Monoclinic Ti2HgI2Br2 from first principles

Ti2HgI2Br2 was built from Ti2HgBr4 (C2/m) by replacing 50% of the Br by I in an ordered pattern.

r2SCAN: meta-GGA DFT (our DFT code), gave the structure
HSE06: hybrid DFT (Quantum ESPRESSO), at the r2SCAN geometry
PBEsol: plane-wave DFT (our DFT code), relaxed for itself
HSEsol: hybrid DFT (VASP), at the r2SCAN geometry

Computing times, on virtual CPUs of a shared AMD EPYC server
Method | k-points | One run
r2SCAN (our DFT code) | 7×4×7 | 95 s on 1 CPU
r2SCAN (VASP) | 7×4×7 | not given
PBEsol (our DFT code) | 7×4×7 | 59 s on 1 CPU
revTPSS (VASP) | 7×4×7 | not given
HSEsol (VASP) | 4×2×4 | not given
HSE06 (Quantum ESPRESSO) | 4×2×4 | not given
HSE06 (VASP) | 4×2×4 | not given
One run is the wall time to compute the 7-atom cell from scratch, at fixed geometry with those k-points, plus any analysis of its bands, orbitals and charges, which differs between methods.

The HSE06 k-mesh misses a band edge, which was reached by a step of 0.20 eV along the r2SCAN bands. Spin-orbit coupling is left out of the properties listed below, though the crystal holds Hg and I. The formation energy's elemental references include the Br2 molecule and the I2 molecule. HSEsol is HSE06's screened hybrid on PBEsol in place of PBE.

Monoclinic, C2/m (No. 12), with a = 19.120 Å, b = 3.599 Å, c = 6.352 Å, β = 96.3°
Ti 4i (0.2514, 0, 0.311)
I 4i (0.1411, 0, 0.555)
Br 4i (0.6784, 0, 0.066)
Hg 2a (0, 0, 0)

Property | Method and value
Band gap (eV) | r2SCAN gives 0.26, HSE06 gives 0.53, PBEsol gives 0.20, HSEsol gives 0.47
Formation energy (eV/atom) | r2SCAN gives −1.000, PBEsol gives −0.942
Volume per atom (Å³) | r2SCAN gives 31.03, PBEsol gives 28.86
Bulk modulus (GPa) | PBEsol gives 15
Shear modulus (GPa) | PBEsol gives 10
Debye temperature from elasticity (K) | PBEsol gives 143

BEEF-vdW in the program VASP disagrees on the volume per atom, giving 34.68 Å³. The machine-learned potential SevenNet-0 has no result, as it relaxes the crystal to another structure.

At 0 K, r2SCAN finds no imaginary vibration at the zone centre.